Relaxed structures from a DFT study of interstitial W in Te (P3121)

They can include metastable forms and reference structures, such as a clean host or a free molecule. Learned potentials proposed many of the starting structures, and made any amorphous part.

A periodic cell (Te117W, charge +2), relaxed in r2SCAN+rVV10:
118
Lattice="11.1806 11.6192 5.9455 -11.1806 11.6192 -5.9455 -6.7084 11.6192 11.8911" pbc="T T T"
Te -9.998 11.603 -3.952
Te -5.012 8.754 -1.974
Te -7.302 12.634 -2.005
Te -9.529 16.525 -2.024
Te -5.091 16.526 -1.991
Te -5.07 6.698 0.011
Te -0.588 6.719 -0.006
Te -7.315 10.56 -0.017
Te -2.841 10.575 0.001
Te -5.117 14.441 0.008
Te -0.605 14.446 -0.003
Te -9.541 14.459 -0.026
Te -7.247 18.263 -0.004
Te -2.832 18.291 0.02
Te -0.596 22.166 0.023
Te -10.126 19.157 1.825
Te -1.024 3.851 1.943
Te -7.732 15.435 1.934
Te -14.546 19.338 1.9
Te 3.447 3.864 1.962
Te 1.196 7.748 1.961
Te -3.294 7.762 1.967
Te 3.434 11.529 2.008
Te -5.536 11.601 1.971
Te -1.066 11.627 1.978
Te 1.188 15.449 1.99
Te -3.296 15.476 1.973
Te -5.497 19.333 1.977
Te -1.064 19.358 1.988
Te -3.264 23.217 1.994
Te -12.077 15.503 2.116
Te 3.318 19.391 2.063
Te -11.713 20.407 3.769
Te -2.885 4.904 3.885
Te -5.106 8.823 3.926
Te -0.636 8.806 3.892
Te -2.873 12.694 3.933
Te -0.609 16.543 3.937
W -11.596 17.762 3.864
Te 3.889 8.753 3.976
Te -7.312 12.636 3.959
Te 1.638 12.65 3.959
Te 6.094 12.611 4.002
Te -5.06 16.521 3.971
Te 3.825 16.494 4.013
Te -7.286 20.386 3.961
Te -2.838 20.404 3.969
Te 1.531 20.465 4.008
Te -5.034 24.302 3.995
Te -0.61 24.307 3.956
Te -9.3 16.536 4.24
Te -0.775 6.647 5.742
Te -2.871 26.125 5.845
Te -2.872 10.625 5.915
Te -0.641 14.463 5.916
Te 1.595 18.324 5.945
Te -13.949 22.17 5.915
Te -7.343 26.058 5.921
Te 6.12 10.52 6.001
Te -7.309 10.559 5.952
Te 1.65 10.619 5.956
Te -5.081 14.448 5.959
Te 3.849 14.396 5.963
Te 8.339 14.412 5.966
Te -2.821 18.331 5.962
Te -7.187 18.389 6.016
Te -9.498 22.207 5.967
Te -5.022 22.211 5.996
Te -0.628 22.244 5.975
Te -9.553 14.25 6.151
Te -11.968 18.137 6.381
Te -5.528 11.606 7.941
Te -1.114 11.73 7.862
Te -3.296 15.488 7.927
Te 1.155 15.468 7.911
Te 5.623 15.473 7.923
Te -1.017 19.366 7.933
Te 3.399 19.351 7.916
Te -12.199 23.214 7.915
Te 1.193 23.236 7.939
Te -3.247 23.28 7.947
Te -10.008 27.1 7.927
Te -5.581 27.106 7.881
Te 3.436 11.604 7.952
Te -7.754 15.426 8.002
Te -9.849 19.325 8.031
Te -5.395 19.423 7.981
Te -7.743 23.253 7.96
Te -7.309 12.631 9.935
Te -2.854 12.669 9.902
Te 1.638 12.673 9.922
Te -5.073 16.543 9.906
Te -0.61 16.53 9.895
Te 3.823 16.527 9.881
Te -7.268 20.442 9.922
Te -2.781 20.423 9.933
Te 1.631 20.397 9.906
Te -9.555 24.286 9.914
Te -5.059 24.303 9.924
Te -7.318 28.134 9.895
Te -5.078 32.019 9.881
Te -9.545 16.511 9.951
Te -0.568 24.257 9.954
Te -2.771 28.092 9.969
Te 6.029 18.352 11.83
Te -5.079 14.459 11.893
Te -0.605 14.453 11.886
Te -2.817 18.324 11.906
Te 1.626 18.31 11.894
Te -0.597 22.139 11.911
Te -5.078 22.196 11.891
Te -5.049 29.943 11.879
Te -2.797 25.917 12.061
Te -1.025 19.331 13.89
Te 3.416 19.341 13.869
Te 1.2 23.181 13.901
Te -1.044 26.932 14.005
Te 1.643 20.364 15.867

A periodic cell (Te54W, charge +2), relaxed in r2SCAN+rVV10 with forces of up to 0.18 eV/Å left:
55
Lattice="-13.4167 0 0 -6.7084 -11.6192 0 -6.7084 3.8731 11.8911" pbc="T T T"
Te -13.983 -8.8 -0.001
Te -11.771 -4.881 0.037
Te -7.298 -4.942 0.015
Te -9.586 -8.726 0.076
Te -5.084 -1.079 0.053
Te -16.604 -7.763 1.698
Te -7.428 -0.188 1.71
Te -12.215 -7.74 1.99
Te -7.799 -7.706 2.04
Te -9.966 -3.864 2.024
Te -14.472 -3.773 1.99
Te -5.455 -3.84 1.987
Te -12.41 -0.083 1.958
Te -3.228 0.042 2.044
Te -9.66 0.562 3.692
Te -18.252 -6.637 3.807
Te -14.015 -6.667 3.941
Te -5.051 1.03 3.934
Te -9.554 -6.691 3.996
Te -11.75 -2.922 4.014
Te -16.236 -2.763 3.964
Te -7.244 -2.828 3.951
Te -14.046 1.03 3.973
W -16.168 -8.622 4.243
Te -14.111 -8.93 5.818
Te -18.207 -8.706 5.902
Te -22.998 -8.822 5.998
Te -20.688 -4.919 5.957
Te -16.23 -4.822 6.038
Te -9.606 -1.338 6.003
Te -18.497 -1.06 5.98
Te -14.059 -1.1 5.971
Te -11.756 -5.035 6.139
Te -7.79 -0.024 7.791
Te -21.144 -7.76 7.934
Te -12.197 -0.049 7.892
Te -9.914 -3.965 8.022
Te -18.934 -3.829 7.956
Te -14.429 -3.781 8.007
Te -16.681 0.043 7.961
Te -12.232 -7.64 8.118
Te -16.66 -7.537 8.159
Te -9.554 1.09 9.803
Te -22.82 -6.748 9.912
Te -14.037 -6.638 9.914
Te -20.702 -2.756 9.895
Te -16.233 -2.724 9.933
Te -13.958 1.007 9.881
Te -18.463 1.089 9.9
Te -18.519 -6.578 9.978
Te -11.73 -2.95 9.951
Te -9.534 -0.908 11.824
Te -25.303 -5.152 11.875
Te -16.152 2.676 11.857
Te -7.492 2.743 11.889

A periodic cell (Te117W), relaxed in r2SCAN+rVV10:
118
Lattice="11.1806 11.6192 5.9455 -11.1806 11.6192 -5.9455 -6.7084 11.6192 11.8911" pbc="T T T"
Te -9.894 11.563 -4.012
Te -5.038 8.763 -2.006
Te -7.245 12.607 -1.996
Te -9.551 16.496 -1.987
Te -5.088 16.539 -1.993
Te -5.035 6.694 -0.014
Te -0.601 6.683 -0.006
Te -7.242 10.548 0.011
Te -2.801 10.625 0.007
Te -9.543 14.424 -0.004
Te -5.044 14.474 -0.009
Te -11.812 18.275 -0.029
Te -7.328 18.334 0.007
Te -2.92 18.389 0.017
Te -0.545 22.176 -0.042
Te -0.797 14.632 0.122
Te 1.204 7.706 1.945
Te 3.408 11.591 1.937
Te -10.01 19.316 1.946
Te -3.229 23.198 1.858
Te 3.42 3.829 1.982
Te -3.237 7.706 1.978
Te -5.467 11.619 1.98
Te -1.001 11.617 1.983
Te -7.747 15.477 1.96
Te 1.137 15.541 2.042
Te -3.308 15.552 2.002
Te 3.498 19.306 1.962
Te -14.401 19.383 1.991
Te -5.555 19.373 1.995
Te -1.072 19.357 1.981
Te -1.137 3.828 2.067
Te -12.274 15.461 2.051
Te -5.001 24.366 3.731
Te -0.597 8.73 3.94
Te -5.039 8.786 3.924
Te 3.864 8.77 3.939
Te -7.278 12.646 3.95
Te 1.636 12.62 3.936
Te 6.12 12.643 3.907
Te -9.537 16.518 3.931
Te -11.858 20.292 3.926
Te -9.598 24.097 3.93
Te -0.507 24.12 3.93
Te -2.959 4.844 4.025
Te -2.799 12.673 3.954
Te -0.635 16.548 4.04
Te 3.894 16.535 3.961
Te -5.139 16.561 3.999
Te -7.389 20.423 3.964
Te -2.83 20.38 3.972
Te 1.711 20.363 3.95
Te -9.653 22.021 5.793
Te 1.602 10.524 5.901
Te -7.284 10.565 5.932
Te -2.822 10.592 5.923
Te 6.101 10.562 5.879
Te -9.508 14.449 5.939
Te 3.878 14.439 5.926
Te 8.36 14.441 5.935
Te -5.067 14.46 5.949
Te -11.754 18.227 5.939
Te -7.342 18.352 5.947
Te -0.356 22.027 5.872
Te -13.992 22.163 5.949
Te -5.066 22.485 5.912
Te -0.566 14.457 5.991
Te -2.864 18.317 5.962
Te 1.688 18.293 5.96
Te -7.35 25.78 6.005
Te -2.961 25.815 6.06
W -5.176 24.885 7.648
Te -3.054 23.155 7.806
Te 3.401 11.547 7.88
Te -5.492 11.589 7.906
Te -1.032 11.589 7.937
Te -7.713 15.463 7.921
Te -3.291 15.478 7.94
Te 5.678 15.476 7.896
Te -9.952 19.344 7.908
Te -1.049 19.319 7.943
Te 3.476 19.301 7.941
Te -5.552 19.381 7.915
Te -12.154 23.182 7.903
Te 1.286 23.167 7.895
Te -9.974 27.098 7.943
Te 1.241 15.464 7.968
Te -7.587 23.313 7.992
Te -5.412 27.434 8.11
Te -7.284 12.639 9.879
Te -2.826 12.634 9.917
Te -9.493 16.534 9.915
Te -5.094 16.529 9.912
Te -0.58 16.491 9.926
Te 1.671 20.34 9.902
Te -7.302 20.433 9.897
Te -2.858 20.407 9.9
Te -0.589 24.203 9.858
Te -9.483 24.33 9.938
Te -5.048 32.027 9.899
Te 3.959 16.345 9.996
Te -2.794 28.197 9.953
Te -7.448 28.3 10.053
Te -5.151 24.694 10.202
Te 6.132 18.369 11.843
Te -5.062 22.181 11.842
Te -0.572 14.42 11.914
Te -5.086 14.451 11.899
Te -2.847 18.289 11.897
Te 1.651 18.281 11.9
Te -0.59 22.144 11.862
Te -5.079 29.953 11.907
Te -2.78 26.126 11.97
Te 1.204 23.21 13.828
Te -1.054 19.33 13.856
Te 3.426 19.356 13.87
Te -0.946 27.123 13.942
Te 1.624 20.439 15.83

A periodic cell (Te54W), relaxed in r2SCAN+rVV10 with forces of up to 0.15 eV/Å left:
55
Lattice="-13.4167 0 0 -6.7084 -11.6192 0 -6.7084 3.8731 11.8911" pbc="T T T"
Te -9.525 -8.827 0.014
Te -16.723 -7.721 1.871
Te -7.708 -7.727 1.943
Te -14.475 -3.817 1.879
Te -7.79 0.083 1.927
Te -12.273 0.171 1.873
Te -5.441 -3.854 1.992
Te -3.275 0.022 1.975
Te -10.007 -3.979 2.059
Te -12.013 -7.524 2.198
Te -11.901 -2.75 3.769
Te -18.427 -6.701 3.886
W -11.481 -5.426 3.93
Te -16.206 -2.819 3.887
Te -5.009 1.02 3.949
Te -13.997 1.067 3.881
Te -9.537 1.091 3.887
Te -13.945 -6.65 3.996
Te -7.176 -2.823 3.962
Te -9.204 -6.723 4.248
Te -18.521 -8.789 5.93
Te -16.256 -4.93 5.924
Te -18.478 -1.153 5.936
Te -13.98 -1.115 5.868
Te -9.572 -1.041 5.907
Te -14.055 -8.895 6.003
Te -20.592 -4.845 6.048
Te -23 -9.058 6.086
Te -11.801 -5.13 6.407
Te -16.715 -7.706 7.926
Te -12.181 -0.001 7.886
Te -7.787 -0.018 7.899
Te -12.273 -7.961 8.013
Te -21.203 -7.798 7.965
Te -18.754 -3.828 8.038
Te -14.463 -3.826 7.978
Te -16.7 -0.067 7.951
Te -9.727 -3.737 8.109
Te -23.082 -6.792 9.84
Te -9.546 1.059 9.845
Te -18.508 -6.663 9.894
Te -14.083 -6.687 9.857
Te -11.781 -2.806 9.851
Te -18.566 0.927 9.867
Te -13.939 0.981 9.863
Te -20.64 -2.839 9.989
Te -16.206 -2.766 9.956
Te -20.789 -4.996 11.807
Te -11.927 -4.952 11.807
Te -18.629 -1.279 11.798
Te -9.648 -1.095 11.836
Te -16.312 2.816 11.827
Te -13.995 -1.117 11.878
Te -11.791 2.792 11.878
Te -7.377 2.792 11.853

A periodic cell (Te54W), relaxed in r2SCAN+rVV10 with forces of up to 0.18 eV/Å left:
55
Lattice="-13.4167 0 0 -6.7084 -11.6192 0 -6.7084 3.8731 11.8911" pbc="T T T"
Te -18.442 -8.767 0.021
Te -14.037 -8.827 0.04
Te -11.73 -4.962 0.034
Te -5.153 -1.151 0.01
Te -9.564 -1.039 0.07
Te -14.155 -3.902 1.79
Te -7.869 -7.685 1.932
Te -5.772 -4.028 1.897
Te -3.374 0.342 1.857
Te -16.66 -7.721 2.013
Te -12.197 -7.636 1.992
Te -9.881 -3.846 2.013
Te -12.184 0.065 1.976
Te -7.732 0.026 2.053
Te -16.485 -2.632 3.037
Te -14.042 1.152 3.801
Te -9.585 -6.715 3.938
Te -13.954 -6.642 3.943
Te -11.656 -2.816 3.918
Te -5.071 1.079 3.914
Te -18.469 -6.769 3.969
Te -7.336 -2.945 3.957
Te -9.491 1.05 4.001
W -15.985 -2.637 5.476
Te -13.899 -1.078 5.659
Te -16.426 -5.206 5.899
Te -9.656 -8.915 5.964
Te -13.989 -8.775 5.977
Te -20.846 -5.117 5.988
Te -11.756 -4.893 5.972
Te -9.51 -1.064 6.001
Te -18.526 -8.964 6.094
Te -18.044 -1.312 6.053
Te -14.733 -3.703 7.804
Te -21.245 -7.753 7.929
Te -12.21 -7.695 7.96
Te -19.034 -4.085 7.997
Te -9.958 -3.833 7.961
Te -7.647 0.001 7.965
Te -16.766 -7.901 8.053
Te -12.2 0.119 8.142
Te -16.59 0.241 8.165
Te -18.564 -6.76 9.905
Te -22.94 -6.667 9.916
Te -13.96 -6.703 9.915
Te -20.716 -2.891 9.911
Te -11.709 -2.764 9.904
Te -16.441 -2.734 9.853
Te -9.35 1.009 9.928
Te -13.979 1.131 9.954
Te -18.459 1.167 9.966
Te -14.26 -1.22 11.829
Te -16.428 -4.939 11.854
Te -22.813 -1.143 11.867
Te -20.69 2.762 11.884

A periodic cell (Te117W), relaxed in r2SCAN+rVV10:
118
Lattice="11.1806 11.6192 5.9455 -11.1806 11.6192 -5.9455 -6.7084 11.6192 11.8911" pbc="T T T"
Te -9.975 11.775 -3.753
Te -5.083 8.892 -1.996
Te -9.532 16.534 -1.99
Te -5.103 16.518 -2.016
Te -7.286 12.728 -1.934
Te -0.586 6.71 -0.013
Te -5.082 6.776 -0.022
Te -7.33 10.6 0.028
Te -2.817 10.615 0.019
Te -5.095 14.448 -0.007
Te -0.63 14.361 0.036
Te -9.574 14.479 0.04
Te -11.612 18.249 -0.038
Te -7.275 18.32 -0.012
Te -2.903 18.256 0.01
Te -0.227 22.005 0.017
Te -14.23 19.245 1.744
Te -3.268 7.757 1.944
Te 3.408 3.836 1.952
Te -1.02 3.871 1.971
Te 1.235 7.717 1.958
Te -5.546 11.635 1.983
Te -1.039 11.603 2.02
Te 3.424 11.626 2.014
Te -12.217 15.485 1.999
Te -7.752 15.504 2
Te -3.304 15.47 1.985
Te -9.851 19.298 1.956
Te -5.517 19.395 1.975
Te 3.214 19.457 1.964
Te -3.309 23.242 2.003
Te 1.131 15.296 2.096
Te -1.194 19.274 2.062
Te -2.806 4.931 3.932
Te -5.063 8.771 3.918
Te -7.362 12.69 3.934
Te -5.083 16.589 3.911
Te -11.691 20.352 3.885
Te -0.531 8.742 3.953
Te 3.873 8.789 3.956
Te 1.615 12.646 4.009
Te -2.865 12.667 3.967
Te 6.128 12.659 3.969
Te -0.649 16.476 3.979
Te 3.876 16.508 3.991
Te -9.552 16.563 3.959
Te -7.298 20.436 3.968
Te -2.927 20.395 3.997
Te 1.48 20.5 4.027
Te -5.06 24.325 3.967
Te -0.629 24.395 4.066
Te -13.871 22.151 5.697
Te -2.823 10.548 5.903
Te -5.138 14.508 5.9
Te 8.368 14.475 5.931
Te -7.323 18.352 5.949
Te 1.568 18.352 5.93
Te 1.669 10.557 5.987
Te 6.12 10.586 5.963
Te -0.639 14.405 5.964
Te -9.552 14.508 5.957
Te 3.87 14.476 5.981
Te -2.896 18.305 5.957
Te -11.779 18.362 5.952
Te -9.53 22.238 5.984
Te -5.072 22.239 5.967
Te -0.645 22.247 6.007
Te -7.266 26.076 5.95
Te -2.854 26.12 5.969
Te -5.596 11.843 7.793
Te -1.055 11.595 7.872
Te 3.424 11.656 7.949
Te -3.303 15.501 7.892
Te 1.132 15.476 7.923
Te 5.675 15.521 7.94
Te -7.78 15.607 7.909
Te -1.098 19.348 7.928
Te -10.013 19.419 7.937
Te -5.528 19.396 7.927
Te 3.354 19.353 7.916
Te -10.053 27.078 7.89
Te -5.485 27.108 7.947
Te -7.709 23.265 7.956
Te -3.28 23.26 7.958
Te 1.166 23.251 7.97
Te -12.187 23.363 8.118
Te -5.272 32.103 9.13
Te -2.895 12.711 9.75
Te -7.301 12.71 9.82
Te 1.628 12.677 9.924
Te -0.721 16.433 9.873
Te -5.089 16.52 9.891
Te 3.861 16.537 9.901
Te -9.555 16.589 9.902
Te 1.558 20.344 9.903
Te -7.303 20.432 9.909
Te -2.87 20.403 9.907
Te -5.061 24.292 9.947
Te -7.293 28.107 9.928
Te -2.829 28.164 9.919
Te -9.441 24.337 9.956
Te -0.62 24.291 9.955
W -4.816 32.272 11.561
Te 1.437 18.173 11.796
Te 6.185 18.294 11.801
Te 3.805 22.224 11.838
Te -0.658 14.344 11.897
Te -5.095 14.403 11.861
Te -2.876 18.296 11.881
Te -5.061 22.206 11.924
Te -0.617 22.205 11.928
Te -2.836 26.086 11.919
Te -5.182 29.705 11.98
Te 3.2 19.244 13.762
Te -1.079 19.339 13.856
Te 1.201 23.237 13.896
Te -1.047 27.127 13.892
Te 1.593 20.326 15.848

A periodic cell (Te117W, charge -2), relaxed in r2SCAN+rVV10:
118
Lattice="11.1806 11.6192 5.9455 -11.1806 11.6192 -5.9455 -6.7084 11.6192 11.8911" pbc="T T T"
Te -9.979 11.563 -4.048
Te -5.051 8.818 -1.987
Te -7.342 12.623 -2.033
Te -4.966 16.506 -1.965
Te -9.476 16.553 -2.012
Te -5.126 14.405 -0.056
Te -0.483 14.648 -0.092
Te -0.614 22.177 -0.136
Te -5.054 6.731 -0.017
Te -0.566 6.767 0.027
Te -7.29 10.566 -0.044
Te -9.475 14.48 -0.018
Te -11.679 18.337 -0.005
Te -7.24 18.34 0
Te -2.867 10.628 0.053
Te -2.789 18.006 0.282
W -1.246 16.42 1.814
Te -12.102 15.506 1.923
Te 1.33 15.499 1.9
Te -3.219 23.221 1.918
Te -0.979 3.874 1.958
Te 3.5 3.886 1.967
Te -3.244 7.766 1.987
Te 1.264 7.787 1.976
Te -5.514 11.618 1.964
Te -1.044 11.601 2.015
Te 3.466 11.658 1.988
Te -7.666 15.522 1.967
Te -14.413 19.274 2.002
Te -5.464 19.317 1.998
Te 3.496 19.337 1.955
Te -9.9 19.393 1.975
Te -1.045 19.249 2.063
Te -3.276 15.039 2.247
Te -2.758 4.932 3.929
Te -7.293 12.685 3.937
Te 1.661 12.725 3.946
Te 6.155 12.746 3.913
Te -9.475 16.567 3.945
Te 3.928 16.576 3.931
Te 1.707 20.379 3.942
Te -7.307 20.503 3.95
Te -5.009 24.309 3.895
Te -0.536 24.259 3.901
Te -5.002 8.812 3.98
Te -0.532 8.795 3.966
Te 3.984 8.812 3.959
Te -11.718 20.398 3.955
Te -2.811 12.472 4.1
Te -5.21 16.592 4.085
Te -2.926 20.44 4.05
Te -0.715 16.724 4.391
Te -7.3 10.592 5.931
Te 1.683 10.597 5.92
Te 6.183 10.585 5.884
Te 3.909 14.486 5.915
Te 8.402 14.48 5.923
Te 1.679 18.305 5.93
Te -13.978 22.161 5.93
Te -0.573 22.209 5.916
Te -5.091 22.268 5.918
Te -7.253 26.109 5.876
Te -2.729 26.084 5.904
Te -0.612 14.345 6.026
Te -9.493 14.482 5.952
Te -5.109 14.492 5.985
Te -11.709 18.332 5.953
Te -7.338 18.469 5.963
Te -9.529 22.26 5.967
Te -2.786 10.39 6.056
Te -3.115 18.477 6.068
Te -5.43 27.141 7.807
Te -5.503 11.608 7.904
Te 3.473 11.63 7.889
Te -7.693 15.54 7.934
Te 1.18 15.478 7.931
Te 5.705 15.514 7.882
Te -9.922 19.413 7.924
Te -1.122 19.391 7.943
Te 3.517 19.391 7.904
Te -12.204 23.231 7.918
Te -3.229 23.238 7.882
Te 1.244 23.256 7.871
Te -9.924 27.112 7.909
Te -0.984 11.543 7.958
Te -3.296 15.504 7.95
Te -5.545 19.491 7.953
Te -7.777 23.289 7.973
Te -7.19 28.295 9.687
Te -7.277 12.719 9.848
Te 3.924 16.585 9.847
Te 1.673 20.441 9.833
Te -0.536 24.366 9.848
Te -2.783 12.615 9.905
Te 1.678 12.69 9.889
Te -0.586 16.535 9.919
Te -9.497 16.592 9.908
Te -5.052 16.584 9.924
Te -4.965 24.277 9.868
Te -2.716 28.128 9.88
Te -5.013 32.015 9.885
Te -2.813 20.438 9.976
Te -7.364 20.501 9.988
Te -9.612 24.324 9.958
Te 1.69 18.397 11.847
Te -2.602 26.044 11.836
Te -5.016 14.488 11.882
Te -0.547 14.451 11.893
Te 6.176 18.314 11.872
Te -5.055 22.251 11.912
Te -0.529 22.309 11.873
Te -4.981 29.894 11.855
Te -2.712 18.385 11.95
Te 3.441 19.47 13.826
Te 1.228 23.428 13.804
Te -0.842 19.479 13.917
Te -0.933 27.161 13.86
Te 1.667 20.501 15.733

A periodic cell (Te117W, charge -2), relaxed in r2SCAN+rVV10:
118
Lattice="11.1806 11.6192 5.9455 -11.1806 11.6192 -5.9455 -6.7084 11.6192 11.8911" pbc="T T T"
Te -9.982 11.554 -3.965
Te -7.316 12.686 -1.975
Te -9.588 16.516 -2.029
Te -5.04 16.542 -2.018
Te -4.962 8.836 -1.919
Te -11.85 18.266 -0.064
Te -7.345 18.291 -0.131
Te -2.759 18.327 -0.052
Te -0.68 6.627 -0.005
Te -5.013 6.744 0.011
Te -7.307 10.624 0
Te -9.584 14.454 -0.016
Te -5.13 14.514 0.027
Te -0.585 14.48 0.008
Te -0.588 22.199 -0.004
Te -2.86 10.633 0.068
Te -5.535 19.355 1.791
Te -1.05 3.769 1.908
Te 3.383 3.85 1.947
Te 1.132 7.693 1.934
Te -12.305 15.407 1.906
Te -10.022 19.331 1.891
Te -0.97 19.339 1.941
Te 3.576 19.351 1.916
Te -3.218 7.734 1.996
Te -5.537 11.667 1.984
Te -1.029 11.677 2.017
Te -7.851 15.535 1.974
Te -3.311 15.533 1.986
Te 1.253 15.5 1.959
Te -14.416 19.373 1.966
Te -3.353 23.129 2.02
Te 3.577 11.75 2.061
Te -7.355 20.488 3.624
Te -2.85 4.799 3.911
Te -0.599 8.754 3.938
Te 3.903 8.779 3.876
Te 1.669 12.757 3.945
Te -9.731 16.58 3.932
Te 3.941 16.598 3.888
Te -11.785 20.31 3.92
Te -2.797 20.296 3.933
Te 1.739 20.396 3.914
Te -0.616 24.206 3.94
Te -5.022 8.821 3.966
Te -7.344 12.734 3.956
Te -2.826 12.695 3.994
Te 6.211 12.726 3.954
Te -5.061 16.588 3.97
Te -0.554 16.569 3.952
Te -5.158 24.09 3.987
Te -11.897 18.188 5.789
Te -7.269 18.664 5.825
Te -7.285 10.644 5.939
Te 1.65 10.646 5.877
Te 6.118 10.581 5.889
Te 8.348 14.405 5.907
Te -9.591 14.512 5.907
Te -0.571 14.48 5.948
Te 3.925 14.514 5.881
Te -2.674 18.23 5.926
Te 1.735 18.332 5.925
Te -9.535 22.071 5.889
Te -0.611 22.124 5.932
Te -13.951 22.208 5.949
Te -2.918 25.934 5.86
Te -7.28 26.127 5.857
Te -2.778 10.623 5.968
Te -5.092 14.515 5.966
Te -5.283 21.807 6.041
W -7.494 20.83 7.587
Te 3.45 11.727 7.826
Te -5.516 11.665 7.938
Te -0.988 11.676 7.935
Te 1.234 15.521 7.901
Te 5.749 15.451 7.883
Te -7.799 15.566 7.871
Te -0.898 19.32 7.897
Te 3.52 19.388 7.91
Te -3.429 23.138 7.912
Te 1.161 23.209 7.893
Te -12.196 23.25 7.947
Te -9.943 27.096 7.912
Te -5.442 27.096 7.912
Te -3.364 15.53 7.979
Te -9.71 19.412 8.039
Te -7.844 23.422 7.968
Te -5.327 19.207 8.117
Te 1.706 12.686 9.828
Te 3.958 16.543 9.834
Te -9.523 16.689 9.831
Te -2.936 28.043 9.82
Te -7.316 12.721 9.919
Te -2.809 12.689 9.914
Te -0.549 16.528 9.906
Te -2.621 20.41 9.92
Te 1.716 20.427 9.889
Te -0.646 24.236 9.856
Te -5.086 24.285 9.878
Te -7.251 28.156 9.88
Te -5.02 32.043 9.893
Te -5.214 16.593 9.965
Te -6.932 20.742 10.116
Te -9.677 24.356 10.066
Te -2.848 26.018 11.824
Te -5.109 14.369 11.898
Te -0.555 14.438 11.886
Te -2.766 18.323 11.869
Te 1.717 18.348 11.871
Te 6.143 18.351 11.871
Te -0.562 22.187 11.873
Te -5.008 29.961 11.88
Te -4.902 22.306 12.009
Te -0.972 19.353 13.847
Te 3.506 19.38 13.845
Te -1.002 27.182 13.791
Te 1.243 23.258 13.856
Te 1.704 20.427 15.816

A periodic cell (Te54W, charge -2), relaxed in r2SCAN+rVV10 with forces of up to 0.27 eV/Å left:
55
Lattice="-13.4167 0 0 -6.7084 -11.6192 0 -6.7084 3.8731 11.8911" pbc="T T T"
Te -18.47 -8.772 0.013
Te -16.258 -4.923 0.022
Te -7.276 -4.849 0.005
Te -13.915 -1.103 0.028
Te -4.968 -1.106 0.015
Te -11.912 -5.099 0.09
Te -12.041 -7.874 1.468
Te -7.63 -7.783 1.902
Te -8.004 -0.114 1.874
Te -3.002 -0.106 1.901
Te -16.699 -7.711 2.027
Te -14.422 -3.835 2.009
Te -10.093 -3.847 1.972
Te -5.5 -3.823 2.014
Te -12.147 -0.003 1.99
Te -5.343 0.814 3.544
Te -9.613 -6.727 3.769
Te -16.233 -2.715 3.937
Te -9.614 1.014 3.937
Te -14.024 1.096 3.921
W -11.895 -8.339 4.04
Te -18.449 -6.686 3.991
Te -13.981 -6.593 4.018
Te -7.289 -2.893 3.993
Te -11.815 -2.817 3.972
Te -9.838 -8.919 5.661
Te -13.84 -8.69 5.922
Te -5.206 -1.155 5.916
Te -18.49 -8.807 6.008
Te -11.792 -4.948 6.049
Te -16.335 -4.817 6.024
Te -9.585 -1.113 5.984
Te -14.036 -1.015 5.953
Te -20.683 -5.076 6.144
Te -16.873 0.134 7.828
Te -14.474 -3.77 7.943
Te -7.726 -0.043 7.932
Te -12.228 0.101 7.941
Te -16.57 -7.693 8.017
Te -18.835 -3.885 7.987
Te -9.96 -3.727 7.955
Te -21.082 -7.632 8.054
Te -11.975 -7.582 8.057
Te -22.965 -6.645 9.833
Te -13.83 -6.6 9.924
Te -20.699 -2.943 9.929
Te -16.202 -2.834 9.944
Te -11.747 -2.682 9.861
Te -9.491 1.034 9.88
Te -18.605 1.084 9.861
Te -14.026 1.194 9.873
Te -18.261 -6.69 9.978
Te -21.008 -5.233 11.764
Te -15.992 -5.15 11.833
Te -16.493 2.561 11.874
